Relaxed structures: In3P2As

In In3P2As, every In atom was replaced by Al or Ga. Each began in the structure of In3P2As, and the atoms and the lattice relaxed within its symmetry.

Ga3P2As (I-4m2), held on the lattice of In3P2As, relaxed in PBEsol (VASP):
{"group": "I-4m2", "cell": {"a": 4.21, "c": 17.813}, "sites": [["As", "2c", 0, 0.5, 0.25], ["Ga", "2a", 0, 0, 0], ["Ga", "4e", 0, 0, 0.3372], ["P", "4f", 0, 0.5, 0.5813]]}
